Relaxed structures: Pt5ZnP

Hydrostatic pressure was applied to Pt5ZnP. The atoms and the lattice relaxed at each pressure.

Pt5ZnP (P4/mmm), relaxed in r2SCAN (VASP):
{"group": "P4/mmm", "cell": {"a": 3.891, "c": 6.949}, "sites": [["P", "1b", 0, 0, 0.5], ["Pt", "1a", 0, 0, 0], ["Pt", "4i", 0, 0.5, 0.2908], ["Zn", "1c", 0.5, 0.5, 0]]}

Pt5ZnP (P4/mmm), relaxed in PBEsol (VASP):
{"group": "P4/mmm", "cell": {"a": 3.874, "c": 6.894}, "sites": [["P", "1b", 0, 0, 0.5], ["Pt", "1a", 0, 0, 0], ["Pt", "4i", 0, 0.5, 0.2905], ["Zn", "1c", 0.5, 0.5, 0]]}

Pt5ZnP (P4/mmm), relaxed in OFR2 (VASP):
{"group": "P4/mmm", "cell": {"a": 3.878, "c": 6.925}, "sites": [["P", "1b", 0, 0, 0.5], ["Pt", "1a", 0, 0, 0], ["Pt", "4i", 0, 0.5, 0.2897], ["Zn", "1c", 0.5, 0.5, 0]]}

Pt5ZnP (P4/mmm), at 2.5 GPa, relaxed in r2SCAN (VASP):
{"group": "P4/mmm", "cell": {"a": 3.878, "c": 6.922}, "sites": [["P", "1b", 0, 0, 0.5], ["Pt", "1a", 0, 0, 0], ["Pt", "4i", 0, 0.5, 0.2907], ["Zn", "1c", 0.5, 0.5, 0]]}

Pt5ZnP (P4/mmm), at 2.5 GPa, relaxed in PBEsol (VASP):
{"group": "P4/mmm", "cell": {"a": 3.862, "c": 6.868}, "sites": [["P", "1b", 0, 0, 0.5], ["Pt", "1a", 0, 0, 0], ["Pt", "4i", 0, 0.5, 0.2904], ["Zn", "1c", 0.5, 0.5, 0]]}

Pt5ZnP (P4/mmm), at 2.5 GPa, relaxed in OFR2 (VASP):
{"group": "P4/mmm", "cell": {"a": 3.865, "c": 6.898}, "sites": [["P", "1b", 0, 0, 0.5], ["Pt", "1a", 0, 0, 0], ["Pt", "4i", 0, 0.5, 0.2897], ["Zn", "1c", 0.5, 0.5, 0]]}

Pt5ZnP (P4/mmm), at 5 GPa, relaxed in r2SCAN (VASP):
{"group": "P4/mmm", "cell": {"a": 3.867, "c": 6.896}, "sites": [["P", "1b", 0, 0, 0.5], ["Pt", "1a", 0, 0, 0], ["Pt", "4i", 0, 0.5, 0.2907], ["Zn", "1c", 0.5, 0.5, 0]]}

Pt5ZnP (P4/mmm), at 5 GPa, relaxed in PBEsol (VASP):
{"group": "P4/mmm", "cell": {"a": 3.851, "c": 6.844}, "sites": [["P", "1b", 0, 0, 0.5], ["Pt", "1a", 0, 0, 0], ["Pt", "4i", 0, 0.5, 0.2903], ["Zn", "1c", 0.5, 0.5, 0]]}

Pt5ZnP (P4/mmm), at 5 GPa, relaxed in OFR2 (VASP):
{"group": "P4/mmm", "cell": {"a": 3.854, "c": 6.872}, "sites": [["P", "1b", 0, 0, 0.5], ["Pt", "1a", 0, 0, 0], ["Pt", "4i", 0, 0.5, 0.2896], ["Zn", "1c", 0.5, 0.5, 0]]}

Pt5ZnP (P4/mmm), at 10 GPa, relaxed in r2SCAN (VASP):
{"group": "P4/mmm", "cell": {"a": 3.844, "c": 6.849}, "sites": [["P", "1b", 0, 0, 0.5], ["Pt", "1a", 0, 0, 0], ["Pt", "4i", 0, 0.5, 0.2906], ["Zn", "1c", 0.5, 0.5, 0]]}

Pt5ZnP (P4/mmm), at 10 GPa, relaxed in PBEsol (VASP):
{"group": "P4/mmm", "cell": {"a": 3.829, "c": 6.8}, "sites": [["P", "1b", 0, 0, 0.5], ["Pt", "1a", 0, 0, 0], ["Pt", "4i", 0, 0.5, 0.2902], ["Zn", "1c", 0.5, 0.5, 0]]}

Pt5ZnP (P4/mmm), at 10 GPa, relaxed in OFR2 (VASP):
{"group": "P4/mmm", "cell": {"a": 3.832, "c": 6.826}, "sites": [["P", "1b", 0, 0, 0.5], ["Pt", "1a", 0, 0, 0], ["Pt", "4i", 0, 0.5, 0.2896], ["Zn", "1c", 0.5, 0.5, 0]]}
